Relaxed structures from a DFT study of Cr on B's site in BN (P63/mmc)

They can include metastable forms and reference structures, such as a clean host or a free molecule. Learned potentials proposed many of the starting structures, and made any amorphous part.

A periodic cell (B47CrN48, charge +2, atomic moments summing to 1 μB), relaxed in r2SCAN+rVV10:
96
Lattice="3.7508 -6.4965 6.5286 -7.5016 0 6.5286 -5.001 -8.662 0" pbc="T T T"
B -2.439 -7.205 1.63
N -2.494 -5.773 1.593
B -3.707 -5.012 1.622
B -1.235 -5.048 1.575
N -3.752 -3.595 1.566
N -1.249 -3.609 1.572
B -2.494 -2.89 1.558
B 0.005 -2.903 1.603
N -2.517 -1.455 1.556
N 0.004 -1.448 1.648
B -1.269 -0.775 1.609
B -3.721 -9.45 1.687
N -6.347 -7.994 1.69
N -3.65 -7.999 1.833
N -5.002 -5.66 1.837
Cr -5.033 -7.239 2.578
N -5.001 -7.22 4.632
B -3.748 -12.272 4.914
N -5.001 -11.549 4.912
N -2.498 -11.55 4.928
B -7.511 -10.11 4.912
B -5 -10.115 4.909
B -2.489 -10.113 4.918
N -8.753 -9.383 4.91
N -6.251 -9.385 4.896
N -3.749 -9.385 4.903
N -1.247 -9.384 4.908
B -6.288 -7.961 4.869
B -3.711 -7.962 4.865
B -8.764 -7.943 4.91
B -1.237 -7.944 4.905
N -7.502 -7.218 4.892
N -2.497 -7.217 4.895
N 0.003 -7.218 4.899
B -7.509 -5.769 4.9
B -2.491 -5.77 4.903
B 0.002 -5.775 4.9
B -5.001 -5.732 4.864
N -6.251 -5.051 4.895
N -3.749 -5.052 4.898
N -1.25 -5.051 4.902
N 1.248 -5.05 4.912
B -6.254 -3.596 4.909
B -3.752 -3.599 4.914
B -1.251 -3.608 4.909
N -5.001 -2.886 4.907
N -2.501 -2.886 4.913
B -5.007 -1.441 4.908
B -3.811 -13.703 8.14
N -6.255 -12.27 8.139
B -7.504 -11.553 8.144
B -5.02 -11.538 8.144
N -7.496 -10.11 8.138
N -5.005 -10.102 8.134
N -2.515 -10.078 8.138
B -8.734 -9.396 8.142
B -6.252 -9.379 8.133
B -3.77 -9.363 8.127
B -1.258 -9.366 8.117
N -8.731 -7.947 8.117
N -6.248 -7.939 8.115
N -3.76 -7.93 8.113
N -1.261 -7.935 8.107
B -7.484 -7.214 8.117
B -5.005 -7.21 8.132
B -2.512 -7.21 8.123
B -0.016 -7.22 8.095
N -7.5 -5.775 8.114
N -5.007 -5.772 8.132
N -2.511 -5.773 8.132
N -0.027 -5.777 8.101
B -6.251 -5.054 8.134
B -3.757 -5.055 8.143
B -1.273 -5.048 8.126
N -6.251 -3.612 8.14
N -3.747 -3.617 8.143
B -4.991 -2.91 8.145
N -3.757 -12.264 8.175
B -2.548 -11.494 8.207
N -9.98 -10.129 8.155
B -7.506 -14.436 11.44
N -8.753 -13.714 11.446
N -6.252 -13.715 11.449
B -8.749 -12.274 11.445
B -6.252 -12.271 11.437
N -7.499 -11.55 11.445
N -4.999 -11.549 11.431
B -7.496 -10.107 11.43
B -5.001 -10.103 11.427
N -6.249 -9.384 11.424
N -3.75 -9.381 11.435
B -6.247 -7.94 11.423
B -3.753 -7.936 11.431
N -5 -7.215 11.432
N -2.502 -7.217 11.441
B -5.002 -5.773 11.436

A periodic cell (B47CrN48, atomic moments summing to 2.6 μB), relaxed in r2SCAN+rVV10:
96
Lattice="3.7508 -6.4965 6.5286 -7.5016 0 6.5286 -5.001 -8.662 0" pbc="T T T"
N -3.642 -8.032 1.32
N -2.496 -5.789 1.489
B -3.751 -5.048 1.493
B -3.717 -9.42 1.586
B -1.252 -5.07 1.596
N -3.748 -3.612 1.666
N -1.246 -3.627 1.67
B -2.501 -2.911 1.721
B 0.003 -2.9 1.668
N 0.003 -1.457 1.678
N -2.518 -1.48 1.814
B -1.271 -0.757 1.811
N -6.339 -8.005 1.852
B -3.728 -12.248 4.846
N -2.474 -11.533 4.81
N -4.974 -11.536 4.891
B -7.474 -10.094 4.92
B -4.975 -10.089 4.896
B -2.475 -10.085 4.85
N -8.723 -9.369 4.902
N -6.225 -9.372 4.919
N -3.724 -9.37 4.88
N -1.222 -9.369 4.864
B -8.716 -7.926 4.874
B -6.22 -7.927 4.892
B -3.726 -7.925 4.887
B -1.225 -7.926 4.886
N -7.471 -7.203 4.894
N -4.972 -7.205 4.908
N -2.472 -7.206 4.893
N 0.03 -7.204 4.894
B -7.469 -5.761 4.88
B -4.972 -5.765 4.894
B -2.475 -5.764 4.902
B 0.021 -5.763 4.89
N -6.221 -5.039 4.89
N -3.722 -5.041 4.907
N -1.222 -5.04 4.909
N 1.28 -5.037 4.853
B -6.221 -3.599 4.884
B -3.723 -3.599 4.911
B -1.225 -3.596 4.911
N -4.972 -2.874 4.897
N -2.473 -2.876 4.928
B -4.966 -1.434 4.878
Cr -1.441 -13.839 7.094
N -1.264 -12.155 7.844
B -9.976 -7.245 8.007
B -2.504 -11.526 8.102
N -8.723 -7.958 8.147
N -7.498 -5.788 8.148
N -6.247 -12.285 8.195
N -3.75 -12.285 8.178
B -7.493 -11.565 8.179
B -4.996 -11.562 8.179
N -9.972 -10.145 8.197
N -7.489 -10.124 8.171
N -4.999 -10.117 8.171
N -2.512 -10.088 8.204
B -8.735 -9.401 8.165
B -6.244 -9.397 8.168
B -3.757 -9.382 8.194
B -1.249 -9.391 8.21
N -6.24 -7.954 8.174
N -1.256 -7.95 8.242
N -3.753 -7.942 8.193
B -7.487 -7.232 8.157
B -4.999 -7.226 8.172
B -2.501 -7.229 8.207
N -5.002 -5.784 8.174
N -2.507 -5.788 8.199
B -6.253 -5.065 8.159
B -3.751 -5.068 8.173
B -1.262 -5.066 8.229
N -6.248 -3.625 8.173
N -3.74 -3.63 8.184
B -4.99 -2.914 8.188
B -3.78 -13.737 8.319
B -0.007 -7.236 8.304
N -0.03 -5.792 8.313
B -7.446 -14.431 11.329
N -6.216 -13.697 11.347
B -8.719 -12.23 11.319
N -7.469 -11.531 11.328
B -4.989 -5.768 11.309
N -8.715 -13.696 11.371
B -6.216 -12.252 11.356
N -4.97 -11.533 11.388
B -7.473 -10.086 11.376
B -4.971 -10.092 11.397
N -6.221 -9.368 11.399
N -3.721 -9.369 11.398
B -6.228 -7.93 11.406
B -3.716 -7.933 11.37
N -4.969 -7.202 11.378
N -2.469 -7.206 11.35

A periodic cell (B47CrN48, charge -2, atomic moments summing to 2.6 μB), relaxed in r2SCAN+rVV10:
96
Lattice="3.7508 -6.4965 6.5286 -7.5016 0 6.5286 -5.001 -8.662 0" pbc="T T T"
B -1.258 -0.687 1.409
N 0.029 -1.422 1.509
B -3.686 -9.386 1.571
B -2.453 -7.223 1.649
N -4.966 -5.656 1.618
B -3.718 -5.024 1.631
B -1.219 -5.041 1.646
N -3.711 -3.572 1.627
N -1.213 -3.594 1.637
B -2.464 -2.863 1.649
B 0.031 -2.859 1.606
N -2.487 -1.433 1.648
N -3.626 -7.991 1.714
N -2.458 -5.762 1.667
Cr -5.301 -7.371 2.385
B -6.322 -7.953 4.312
N -5.012 -7.196 4.543
N -6.288 -9.386 4.743
B -3.767 -7.928 4.727
N -7.549 -7.194 4.716
B -5.027 -5.752 4.719
B -7.527 -10.085 4.832
B -5.05 -10.09 4.826
N -8.786 -9.362 4.844
N -3.783 -9.368 4.815
B -8.783 -7.908 4.833
B -7.54 -5.772 4.791
N -6.28 -5.036 4.767
N -3.78 -5.032 4.837
N -5.031 -11.533 4.926
B -2.531 -10.09 4.913
N -1.278 -9.359 4.911
B -1.272 -7.914 4.923
N -2.527 -7.194 4.855
B -2.524 -5.751 4.86
N -1.279 -5.031 4.926
B -6.283 -3.592 4.85
B -3.783 -3.587 4.877
B -1.279 -3.587 4.917
N -5.034 -2.865 4.883
N -2.535 -2.873 4.904
B -5.035 -1.412 4.919
B -3.781 -12.266 5.042
N -2.53 -11.525 5.021
N -0.026 -7.195 5.022
B -0.013 -5.742 5.038
B -1.276 -12.266 5.067
N 1.211 -5.024 5.181
B 2.483 -5.756 5.644
N -2.626 -14.508 7.309
B -3.743 -13.753 7.914
N -3.707 -12.278 8.03
B -4.952 -11.56 8.132
B -2.458 -11.509 8.06
N -9.94 -10.128 8.102
N -7.455 -10.108 8.148
N -4.963 -10.108 8.148
N -2.485 -10.063 8.098
B -8.705 -9.383 8.123
B -6.209 -9.384 8.146
B -3.727 -9.363 8.138
N -8.688 -7.94 8.116
B -7.455 -7.213 8.136
N -6.213 -12.27 8.179
B -7.458 -11.549 8.174
B -1.221 -9.369 8.154
N -6.209 -7.939 8.152
N -3.729 -7.922 8.18
N -1.235 -7.93 8.205
B -4.973 -7.204 8.181
B -2.477 -7.21 8.213
B 0.017 -7.216 8.186
N -7.464 -5.766 8.165
N -4.973 -5.763 8.191
N -2.478 -5.77 8.239
N 0.004 -5.779 8.172
B -1.224 -5.052 8.213
B -6.223 -5.039 8.187
B -3.721 -5.049 8.217
N -6.218 -3.597 8.175
N -3.708 -3.612 8.187
B -4.957 -2.893 8.154
N -5.031 -11.527 11.409
B -7.528 -10.085 11.448
B -5.029 -10.086 11.43
N -6.277 -9.361 11.444
N -3.778 -9.366 11.427
N -6.285 -13.689 11.464
B -6.283 -12.25 11.453
N -7.53 -11.524 11.467
N -2.53 -7.194 11.547
B -7.545 -14.4 11.593
B -6.262 -7.911 11.557
B -3.791 -7.913 11.556
N -8.767 -13.683 11.724
N -5.025 -7.213 11.683

A periodic cell (B99CrN100, charge +1, atomic moments summing to 1.8 μB), relaxed in r2SCAN+rVV10:
200
Lattice="12.5026 0 0 6.2513 10.8276 0 0 0 13.0573" pbc="T T T"
N 3.771 0.719 1.584
N 6.249 0.722 1.587
N 8.727 0.72 1.577
B 5.011 1.447 1.588
B 7.487 1.448 1.585
N 5.001 2.89 1.61
N 7.496 2.89 1.611
B 3.757 3.615 1.616
B 6.248 3.613 1.613
B 8.74 3.616 1.618
N 3.751 5.055 1.605
N 6.249 5.054 1.625
N 8.746 5.055 1.61
N 11.241 5.075 1.578
N 13.759 5.075 1.575
B 5.001 5.774 1.609
B 7.496 5.774 1.613
B 9.991 5.785 1.585
B 12.5 5.787 1.576
B 15.01 5.785 1.58
N 4.999 7.216 1.604
N 7.499 7.216 1.609
N 10 7.22 1.587
N 12.5 7.223 1.586
N 15 7.22 1.58
B 6.249 7.93 1.615
B 8.753 7.929 1.587
B 11.25 7.941 1.586
B 13.749 7.941 1.581
B 16.248 7.929 1.579
N 8.764 9.367 1.583
N 11.254 9.382 1.592
N 13.747 9.383 1.586
N 16.237 9.367 1.572
B 10.01 10.1 1.583
B 12.5 10.106 1.585
B 14.99 10.101 1.575
B 2.541 1.446 1.66
B 9.956 1.446 1.655
N 2.503 2.891 1.657
N 9.995 2.891 1.658
B 11.227 3.647 1.656
B 13.773 3.647 1.655
N 6.249 9.379 1.655
B 7.52 10.069 1.658
B 17.481 10.069 1.652
N 1.343 0.668 1.805
N 11.154 0.667 1.798
N 12.5 2.999 1.801
Cr 12.498 1.445 2.664
N 12.503 1.444 4.745
B 1.285 0.702 4.926
B 3.762 0.717 4.93
B 6.252 0.72 4.905
B 8.742 0.717 4.93
B 11.219 0.702 4.927
N 2.504 1.444 4.946
N 5.003 1.443 4.911
N 7.501 1.443 4.911
N 10 1.444 4.946
B 2.509 2.892 4.942
B 5.004 2.887 4.913
B 7.5 2.887 4.913
B 9.995 2.892 4.942
B 12.503 2.926 4.926
N 3.752 3.609 4.919
N 6.252 3.609 4.903
N 8.753 3.609 4.92
N 11.252 3.611 4.944
N 13.755 3.611 4.945
B 3.752 5.055 4.912
B 6.252 5.053 4.904
B 8.752 5.055 4.912
B 11.252 5.064 4.929
B 13.755 5.064 4.928
N 5.002 5.775 4.902
N 7.503 5.775 4.903
N 10.003 5.776 4.91
N 12.503 5.776 4.912
N 15.004 5.776 4.909
B 5 7.216 4.912
B 7.504 7.216 4.913
B 10.005 7.219 4.905
B 12.503 7.222 4.897
B 15.002 7.219 4.903
N 6.252 7.94 4.92
N 8.753 7.939 4.912
N 11.253 7.94 4.893
N 13.753 7.94 4.892
N 16.253 7.939 4.91
B 6.252 9.374 4.943
B 8.762 9.377 4.93
B 11.256 9.382 4.899
B 13.75 9.382 4.898
B 16.245 9.377 4.929
N 7.503 10.103 4.945
N 10.004 10.105 4.915
N 12.503 10.105 4.893
N 15.003 10.105 4.913
N 17.503 10.103 4.946
N 1.25 0.722 8.153
N 3.751 0.722 8.161
N 6.252 0.722 8.16
N 8.752 0.722 8.161
N 11.253 0.722 8.153
B 2.502 1.444 8.165
B 5.002 1.444 8.165
B 7.501 1.444 8.165
B 10.001 1.444 8.165
B 12.503 1.443 8.166
N 2.501 2.887 8.162
N 5.001 2.887 8.162
N 7.502 2.887 8.162
N 10.002 2.887 8.162
N 12.503 2.887 8.152
B 3.752 3.61 8.166
B 6.251 3.609 8.165
B 8.751 3.61 8.166
B 11.251 3.61 8.164
B 13.754 3.61 8.164
N 3.751 5.053 8.161
N 6.252 5.053 8.161
N 8.752 5.053 8.162
N 11.252 5.053 8.16
N 13.753 5.053 8.159
B 5.001 5.774 8.164
B 7.501 5.774 8.164
B 10.002 5.775 8.164
B 12.503 5.775 8.162
B 15.004 5.775 8.163
N 5.001 7.218 8.161
N 7.502 7.218 8.162
N 10.002 7.218 8.16
N 12.503 7.218 8.157
N 15.003 7.218 8.159
B 6.251 7.939 8.166
B 8.752 7.939 8.165
B 11.252 7.94 8.161
B 13.753 7.94 8.16
B 16.253 7.939 8.164
N 6.252 9.384 8.161
N 8.752 9.384 8.161
N 11.252 9.384 8.158
N 13.753 9.384 8.157
N 16.254 9.384 8.16
B 7.502 10.104 8.165
B 10.003 10.105 8.164
B 12.503 10.106 8.161
B 15.003 10.105 8.163
B 17.503 10.104 8.164
B 1.249 0.722 11.439
B 3.751 0.721 11.423
B 6.251 0.721 11.413
B 8.752 0.721 11.422
B 11.253 0.722 11.438
N 2.5 1.443 11.437
N 5.001 1.443 11.419
N 7.502 1.443 11.418
N 10.002 1.443 11.437
N 12.502 1.443 11.44
B 2.501 2.887 11.431
B 5.001 2.887 11.42
B 7.502 2.887 11.419
B 10.002 2.887 11.431
B 12.503 2.886 11.439
N 3.751 3.608 11.426
N 6.251 3.608 11.42
N 8.752 3.608 11.426
N 11.252 3.608 11.437
N 13.753 3.608 11.436
B 3.751 5.052 11.418
B 6.251 5.052 11.418
B 8.752 5.052 11.42
B 11.252 5.052 11.422
B 13.753 5.053 11.421
N 5.001 5.774 11.419
N 7.502 5.774 11.42
N 10.002 5.774 11.418
N 12.502 5.774 11.417
N 15.003 5.774 11.416
B 5.001 7.218 11.418
B 7.502 7.218 11.419
B 10.002 7.218 11.413
B 12.503 7.218 11.408
B 15.003 7.218 11.41
N 6.251 7.94 11.425
N 8.752 7.94 11.418
N 11.252 7.94 11.41
N 13.753 7.94 11.408
N 16.253 7.94 11.416
B 6.251 9.383 11.431
B 8.752 9.383 11.423
B 11.252 9.383 11.41
B 13.753 9.383 11.408
B 16.253 9.383 11.421
N 7.501 10.105 11.437
N 10.002 10.105 11.419
N 12.503 10.105 11.41
N 15.003 10.105 11.417
N 17.504 10.105 11.436

A periodic cell (B99CrN100, charge -1, atomic moments summing to 1.9 μB), relaxed in r2SCAN+rVV10:
200
Lattice="12.5026 0 0 6.2513 10.8276 0 0 0 13.0573" pbc="T T T"
N 11.187 0.684 1.281
B 9.988 1.43 1.419
N 16.239 9.363 1.45
B 17.485 10.101 1.416
N 8.726 0.721 1.454
B 16.25 7.934 1.546
B 14.999 10.104 1.479
N 6.249 0.722 1.593
B 5.002 1.443 1.642
B 7.494 1.444 1.552
N 7.5 2.89 1.589
N 10.007 2.886 1.59
B 6.248 3.609 1.634
B 8.759 3.606 1.6
N 6.252 5.053 1.64
N 8.752 5.054 1.615
N 11.247 5.08 1.584
B 5 5.773 1.63
B 7.503 5.776 1.625
B 10.002 5.783 1.581
B 12.505 5.783 1.615
B 15.002 5.775 1.631
N 5.002 7.216 1.583
N 7.503 7.219 1.612
N 10.007 7.221 1.573
N 12.506 7.226 1.589
N 15.002 7.217 1.583
B 6.252 7.949 1.595
B 8.759 7.937 1.581
B 11.256 7.943 1.583
B 13.755 7.942 1.578
N 6.252 9.389 1.587
N 8.772 9.366 1.584
N 11.261 9.383 1.593
N 13.751 9.383 1.553
B 10.01 10.104 1.62
B 12.505 10.107 1.583
N 3.765 0.719 1.668
N 4.998 2.888 1.667
B 3.737 3.602 1.725
B 11.26 3.639 1.729
N 3.75 5.051 1.661
N 13.757 5.067 1.659
B 7.531 10.098 1.727
B 2.504 1.421 1.868
N 2.494 2.884 1.855
B 13.735 3.625 1.866
N 1.346 0.637 2.064
N 12.477 3.016 2.067
Cr 12.213 1.277 2.724
B 11.258 0.725 4.666
N 15.005 10.107 4.847
B 6.253 0.722 4.904
B 8.756 0.73 4.871
N 5.004 1.444 4.941
N 7.498 1.446 4.903
N 9.989 1.456 4.876
N 12.532 1.46 4.946
B 5.002 2.888 4.942
B 7.5 2.888 4.916
B 9.996 2.884 4.945
N 6.25 3.61 4.921
N 8.746 3.613 4.941
B 3.752 5.053 4.941
B 6.25 5.052 4.918
B 8.75 5.052 4.928
N 5.001 5.773 4.92
N 7.5 5.773 4.921
N 10.001 5.775 4.929
N 12.503 5.776 4.947
N 15.005 5.777 4.941
B 5 7.216 4.915
B 7.5 7.216 4.927
B 10.001 7.218 4.913
B 12.503 7.219 4.905
B 15.004 7.22 4.903
N 6.252 7.933 4.939
N 8.751 7.939 4.928
N 11.251 7.94 4.902
N 13.753 7.941 4.889
N 16.253 7.936 4.902
B 6.245 9.38 4.944
B 11.253 9.384 4.905
B 13.758 9.387 4.867
B 16.262 9.383 4.87
N 10.003 10.105 4.946
N 12.503 10.105 4.889
N 17.508 10.088 4.876
B 1.27 0.724 5.008
B 3.756 0.722 4.975
N 2.515 1.448 5.049
B 2.507 2.891 5.023
B 12.514 2.903 5.01
N 3.755 3.611 4.975
N 11.252 3.611 4.996
N 13.763 3.619 5.05
B 11.252 5.051 4.955
B 13.755 5.058 4.976
B 8.75 9.384 4.954
N 7.503 10.104 4.994
N 8.752 0.722 8.147
B 10.004 1.443 8.15
N 16.253 9.384 8.145
B 15.004 10.106 8.145
B 17.504 10.107 8.148
N 1.251 0.722 8.186
N 3.751 0.722 8.191
N 6.252 0.722 8.165
N 11.253 0.722 8.157
B 2.5 1.443 8.194
B 5.001 1.443 8.181
B 7.503 1.443 8.157
B 12.502 1.443 8.176
N 2.501 2.888 8.203
N 5.002 2.887 8.185
N 7.502 2.887 8.166
N 10.003 2.888 8.167
N 12.503 2.888 8.187
B 3.751 3.609 8.192
B 6.252 3.609 8.174
B 8.753 3.609 8.166
B 11.252 3.609 8.177
B 13.752 3.609 8.194
N 3.751 5.053 8.184
N 6.252 5.053 8.173
N 8.752 5.053 8.172
N 11.253 5.053 8.182
N 13.753 5.053 8.191
B 5.001 5.775 8.172
B 7.502 5.775 8.17
B 10.003 5.775 8.174
B 12.503 5.775 8.181
B 15.003 5.775 8.18
N 5.001 7.219 8.163
N 7.502 7.218 8.17
N 10.003 7.218 8.174
N 12.503 7.219 8.17
N 15.003 7.219 8.164
B 6.252 7.941 8.163
B 8.752 7.941 8.173
B 11.253 7.94 8.17
B 13.753 7.941 8.16
B 16.254 7.941 8.155
N 6.252 9.384 8.164
N 8.753 9.384 8.18
N 11.253 9.384 8.17
N 13.753 9.384 8.152
B 7.501 10.106 8.175
B 10.002 10.105 8.18
B 12.503 10.106 8.161
B 1.247 0.723 11.447
B 6.251 0.722 11.417
B 8.753 0.723 11.394
B 11.254 0.723 11.423
N 5 1.443 11.437
N 7.501 1.444 11.4
N 10.001 1.444 11.392
N 12.503 1.444 11.419
B 5 2.887 11.446
B 7.501 2.887 11.419
B 10.003 2.886 11.422
N 6.25 3.609 11.431
N 8.751 3.609 11.419
N 11.252 3.608 11.439
B 3.75 5.052 11.444
B 6.251 5.052 11.432
B 8.751 5.052 11.429
B 11.252 5.05 11.442
N 5 5.774 11.428
N 7.501 5.774 11.425
N 10.001 5.774 11.428
N 12.502 5.774 11.437
N 15.003 5.774 11.436
B 5.001 7.218 11.413
B 7.501 7.218 11.424
B 10.001 7.218 11.428
B 12.502 7.217 11.424
B 15.003 7.217 11.414
N 6.251 7.939 11.41
N 8.751 7.939 11.423
N 11.252 7.939 11.419
N 13.753 7.939 11.406
N 16.253 7.939 11.394
B 6.251 9.385 11.414
B 8.75 9.384 11.436
B 11.251 9.384 11.423
B 13.754 9.384 11.399
B 16.255 9.384 11.389
N 7.501 10.105 11.43
N 10.002 10.105 11.433
N 12.502 10.105 11.408
N 15.003 10.105 11.381
N 17.504 10.104 11.387
B 3.749 0.722 11.45
N 2.5 1.443 11.459
B 2.499 2.886 11.467
B 12.502 2.884 11.452
N 3.75 3.608 11.456
N 13.752 3.608 11.463
B 13.752 5.051 11.452

A periodic cell (B99CrN100, charge -2, atomic moments summing to 2.5 μB), relaxed in r2SCAN+rVV10:
200
Lattice="12.5026 0 0 6.2513 10.8276 0 0 0 13.0573" pbc="T T T"
N 11.168 0.685 1.132
B 17.468 10.12 1.347
B 10.011 1.413 1.497
B 8.754 7.935 1.55
N 6.244 9.391 1.477
N 8.773 9.36 1.503
N 16.229 9.363 1.485
B 7.529 10.113 1.546
N 3.779 0.718 1.591
N 6.253 0.72 1.637
N 8.73 0.716 1.612
B 5.008 1.442 1.631
B 7.502 1.441 1.645
N 7.497 2.889 1.634
N 9.999 2.891 1.589
B 6.248 3.608 1.646
B 8.761 3.603 1.617
N 3.745 5.053 1.649
N 6.246 5.055 1.637
N 8.745 5.057 1.619
N 11.241 5.077 1.582
N 13.75 5.066 1.634
B 4.994 5.777 1.625
B 7.497 5.778 1.621
B 9.997 5.779 1.583
B 12.497 5.778 1.609
B 14.994 5.774 1.624
N 4.995 7.218 1.574
N 7.495 7.221 1.585
N 10.002 7.218 1.569
N 12.499 7.223 1.595
N 14.994 7.216 1.599
B 11.25 7.94 1.584
B 13.747 7.941 1.603
B 16.242 7.937 1.561
B 6.244 7.958 1.553
N 11.258 9.38 1.591
N 13.745 9.38 1.608
B 10.008 10.104 1.564
B 12.502 10.105 1.62
B 14.995 10.105 1.569
N 1.34 0.664 1.735
B 2.505 1.42 1.7
N 4.998 2.889 1.654
B 3.733 3.603 1.69
B 11.256 3.627 1.725
N 2.495 2.887 1.768
B 13.724 3.613 1.817
N 12.477 3.004 2.042
Cr 12.232 1.218 2.678
B 11.222 0.736 4.528
B 1.255 0.73 4.91
B 3.753 0.722 4.926
B 6.252 0.722 4.929
B 8.757 0.733 4.946
N 5.002 1.443 4.931
N 12.52 1.455 4.871
B 5.002 2.887 4.933
B 12.508 2.89 4.943
N 3.755 3.61 4.948
N 6.248 3.61 4.939
B 11.252 5.042 4.941
B 3.753 5.051 4.929
B 6.251 5.051 4.925
B 8.75 5.05 4.943
B 13.756 5.051 4.947
N 5.002 5.771 4.924
N 7.5 5.774 4.927
N 10.002 5.773 4.93
N 12.504 5.772 4.929
N 15.006 5.773 4.933
B 5.002 7.216 4.921
B 7.5 7.218 4.915
B 10.002 7.215 4.901
B 12.505 7.214 4.9
B 15.007 7.216 4.914
N 6.252 7.932 4.933
N 8.753 7.938 4.903
N 11.253 7.937 4.894
N 13.754 7.937 4.901
N 16.253 7.931 4.927
B 6.234 9.385 4.906
B 8.746 9.386 4.896
B 11.254 9.383 4.894
B 13.762 9.386 4.894
B 16.267 9.385 4.896
N 7.502 10.103 4.905
N 10.004 10.104 4.905
N 12.503 10.103 4.908
N 15.002 10.104 4.896
N 17.502 10.087 4.862
N 2.512 1.446 4.965
N 7.491 1.446 4.969
N 9.975 1.454 4.961
B 2.505 2.888 4.961
B 7.499 2.887 4.959
B 9.991 2.873 4.982
N 8.742 3.614 4.987
N 11.249 3.608 4.98
N 13.762 3.614 4.994
N 11.256 0.724 8.138
B 10.007 1.445 8.136
B 12.503 1.445 8.145
B 6.254 7.945 8.148
B 16.256 7.945 8.148
N 6.255 9.386 8.14
N 16.256 9.386 8.141
B 7.503 10.109 8.145
B 15.007 10.109 8.147
B 17.506 10.111 8.124
N 1.253 0.724 8.151
N 3.754 0.724 8.17
N 6.254 0.724 8.171
N 8.754 0.724 8.157
B 2.502 1.445 8.164
B 5.004 1.445 8.172
B 7.506 1.445 8.164
N 2.504 2.889 8.178
N 5.004 2.89 8.18
N 7.505 2.89 8.176
N 10.005 2.89 8.167
N 12.506 2.89 8.165
B 3.753 3.611 8.176
B 6.255 3.611 8.175
B 8.757 3.611 8.169
B 11.255 3.61 8.165
B 13.754 3.61 8.17
N 3.754 5.056 8.175
N 6.254 5.056 8.173
N 8.755 5.056 8.175
N 11.256 5.056 8.175
N 13.756 5.055 8.177
B 5.004 5.778 8.166
B 7.505 5.777 8.167
B 10.006 5.777 8.169
B 12.505 5.777 8.171
B 15.005 5.777 8.169
N 5.004 7.221 8.155
N 7.505 7.221 8.16
N 10.005 7.221 8.165
N 12.505 7.221 8.167
N 15.006 7.221 8.161
B 8.755 7.943 8.158
B 11.255 7.942 8.162
B 13.756 7.943 8.158
N 8.755 9.386 8.156
N 11.255 9.386 8.163
N 13.755 9.386 8.158
B 10.005 10.108 8.161
B 12.506 10.107 8.161
B 1.247 0.725 11.444
B 3.749 0.723 11.443
B 6.253 0.723 11.43
B 8.757 0.725 11.414
N 2.502 1.444 11.445
N 5.002 1.444 11.437
N 7.502 1.444 11.42
N 10.001 1.446 11.406
N 12.506 1.446 11.414
B 5.001 2.888 11.447
B 7.503 2.888 11.432
B 10.004 2.885 11.438
N 6.252 3.61 11.434
N 8.752 3.61 11.426
N 11.253 3.609 11.444
B 11.253 5.049 11.445
B 3.751 5.052 11.442
B 6.252 5.053 11.43
B 8.752 5.052 11.429
N 5.002 5.774 11.422
N 7.502 5.774 11.418
N 10.002 5.774 11.424
N 12.503 5.774 11.435
N 15.004 5.775 11.435
B 5.002 7.219 11.407
B 7.501 7.219 11.411
B 10.002 7.218 11.421
B 12.504 7.217 11.427
B 15.005 7.218 11.419
N 6.252 7.939 11.393
N 8.752 7.94 11.406
N 11.253 7.94 11.416
N 13.754 7.94 11.415
N 16.254 7.939 11.394
B 6.25 9.387 11.405
B 8.749 9.386 11.421
B 11.252 9.385 11.423
B 13.756 9.386 11.416
B 16.257 9.386 11.398
N 7.502 10.106 11.412
N 10.002 10.106 11.419
N 12.503 10.106 11.419
N 15.004 10.107 11.4
N 17.504 10.104 11.388
B 11.256 0.725 11.463
B 2.499 2.886 11.462
B 12.503 2.882 11.454
N 3.752 3.61 11.45
N 13.754 3.61 11.457
B 13.754 5.051 11.453
